Relaxed structures: Ti2Ni2Al

Films of Ti2Ni2Al with (100) faces were cut to different thicknesses. Each has the bulk's composition, and bare surfaces. Indices refer to the conventional cell of the ordered crystal (P4/mbm). The in-plane lattice was held at the bulk's, and all atoms relaxed.

Ti2Ni2Al (P4/mbm), relaxed in PBEsol:
{"group": "P4/mbm", "cell": {"a": 6.716, "c": 3.016}, "sites": [["Al", "2b", 0, 0, 0.5], ["Ni", "4h", 0.1286, 0.3714, 0.5], ["Ti", "4g", 0.1694, 0.6694, 0]]}

The (100) surface of Ti2Ni2Al (P4/mbm), 6.7 Å film, relaxed in r2SCAN:
10
Lattice="6.747 0 0 0 3.0279 0 0 0 18.634" pbc="T T F"
Ti 5.6 0 6.657
Ni 0.888 1.514 6.789
Al 3.341 1.514 7.651
Ni 5.883 1.514 8.465
Ti 1.156 0 8.773
Ti 4.529 0 9.861
Ni 2.51 1.514 10.169
Al 6.715 1.514 10.983
Ni 4.262 1.514 11.845
Ti 2.226 0 11.977

The (100) surface of Ti2Ni2Al (P4/mbm), 6.7 Å film, relaxed in PBEsol:
10
Lattice="6.7155 0 0 0 3.0158 0 0 0 18.634" pbc="T T F"
Ti 5.578 0 6.67
Ni 0.885 1.508 6.802
Al 3.325 1.508 7.656
Ni 5.856 1.508 8.47
Ti 1.145 0 8.777
Ti 4.503 0 9.857
Ni 2.498 1.508 10.164
Al 6.683 1.508 10.979
Ni 4.243 1.508 11.832
Ti 2.22 0 11.964

The (100) surface of Ti2Ni2Al (P4/mbm), 10.1 Å film, relaxed in r2SCAN:
15
Lattice="6.747 0 0 0 3.0279 0 0 0 21.9919" pbc="T T F"
Ti 5.602 0 6.65
Ni 0.877 1.514 6.79
Al 3.328 1.514 7.649
Ni 5.872 1.514 8.459
Ti 1.135 0 8.784
Ti 4.53 0 9.865
Ni 2.503 1.514 10.138
Al 0 1.514 10.996
Ni 4.244 1.514 11.854
Ti 2.217 0 12.127
Ti 5.612 0 13.207
Ni 0.875 1.514 13.533
Al 3.419 1.514 14.343
Ni 5.87 1.514 15.202
Ti 1.145 0 15.342

The (100) surface of Ti2Ni2Al (P4/mbm), 10.1 Å film, relaxed in PBEsol:
15
Lattice="6.7155 0 0 0 3.0158 0 0 0 21.9919" pbc="T T F"
Ti 5.584 0 6.671
Ni 0.879 1.508 6.814
Al 3.32 1.508 7.661
Ni 5.849 1.508 8.472
Ti 1.129 0 8.794
Ti 4.506 0 9.87
Ni 2.495 1.508 10.141
Al 0 1.508 10.996
Ni 4.221 1.508 11.851
Ti 2.209 0 12.122
Ti 5.586 0 13.198
Ni 0.867 1.508 13.519
Al 3.396 1.508 14.331
Ni 5.836 1.508 15.178
Ti 1.131 0 15.321

The (100) surface of Ti2Ni2Al (P4/mbm), 13.4 Å film, relaxed in r2SCAN:
20
Lattice="6.747 0 0 0 3.0279 0 0 0 25.3498" pbc="T T F"
Ti 5.608 0 6.64
Ni 0.879 1.514 6.779
Al 3.335 1.514 7.638
Ni 5.873 1.514 8.451
Ti 1.138 0 8.777
Ti 4.538 0 9.859
Ni 2.506 1.514 10.119
Al 0.009 1.514 10.996
Ni 4.244 1.514 11.846
Ti 2.231 0 12.128
Ti 5.605 0 13.222
Ni 0.871 1.514 13.504
Al 3.382 1.514 14.354
Ni 5.88 1.514 15.23
Ti 1.164 0 15.491
Ti 4.512 0 16.573
Ni 2.499 1.514 16.899
Al 6.708 1.514 17.712
Ni 4.253 1.514 18.571
Ti 2.234 0 18.71

The (100) surface of Ti2Ni2Al (P4/mbm), 13.4 Å film, relaxed in PBEsol:
20
Lattice="6.7155 0 0 0 3.0158 0 0 0 25.3498" pbc="T T F"
Ti 5.588 0 6.668
Ni 0.879 1.508 6.81
Al 3.323 1.508 7.657
Ni 5.846 1.508 8.471
Ti 1.13 0 8.792
Ti 4.511 0 9.871
Ni 2.495 1.508 10.131
Al 0.007 1.508 11.002
Ni 4.221 1.508 11.849
Ti 2.22 0 12.13
Ti 5.577 0 13.22
Ni 0.863 1.508 13.501
Al 3.364 1.508 14.347
Ni 5.853 1.508 15.219
Ti 1.153 0 15.479
Ti 4.488 0 16.558
Ni 2.488 1.508 16.878
Al 6.681 1.508 17.693
Ni 4.237 1.508 18.54
Ti 2.23 0 18.682
